Crystal record: Ce2GaSb4As (I4mm)

The starting structure is that of CeGeBi2 (I4/mmm), with Bi replaced by Sb and Ge replaced by equal parts of Ga and As in one ordered arrangement.

The geometry is from r2SCAN (VASP, 500 eV cutoff) under symmetry constraints. Single-point runs followed with LDA (GPAW). Values from PBEsol (VASP) and the machine-learned potential PET-OMat-S follow a separate relaxation.

Computing times, on virtual CPUs of a shared server
Method | k-points | One run
r2SCAN (VASP) | 9×9×9 | not given
r2SCAN (GPAW) | 9×9×9 | 50 min on 8 CPUs
PBEsol (VASP) | 9×9×9 | not given
LDA (GPAW) | 9×9×9 | 11 min on 8 CPUs
MS2 (GPAW) | 9×9×9 | 56 min on 8 CPUs
PET-OMat-S | n/a | under 1 s on 1 CPU
One run is the wall time to compute the 8-atom cell from scratch, at fixed geometry with those k-points, plus any analysis of its bands, orbitals and charges, which differs between methods.

The density of states is a broadened average over interpolated bands, and can be 20% or more from the value at the Fermi level itself.

The crystal is tetragonal (I4mm). Its primitive cell in extended XYZ format, in Å:
8
Lattice="-4.4304 0 0 0 -4.4304 0 -2.2152 2.2152 10.0824" pbc="T T T"
Ga -2.215 -2.215 2.302
As -4.43 0 7.686
Sb -4.43 -2.215 4.971
Sb -2.215 0 4.971
Sb -2.215 0 0.105
Sb -4.43 -2.215 0.105
Ce -2.215 -2.215 7.621
Ce -4.43 0 2.487

Property | Method and value
Formation energy (eV/atom) | r2SCAN gives −0.589, PBEsol gives −0.591, PET-OMat-S gives −0.567
Volume per atom (Å³) | r2SCAN gives 24.74, PBEsol gives 23.66, PET-OMat-S gives 25.01
Bulk modulus (GPa) | PET-OMat-S gives 61
Density of states at E_F (states/eV per atom) | r2SCAN gives 0.90, PBEsol gives 0.94, LDA gives 1.14

It has no band gap in r2SCAN, and the states at the Fermi level are mainly Ce f.

At 0 K, PET-OMat-S finds no imaginary vibration in a supercell of 32 atoms.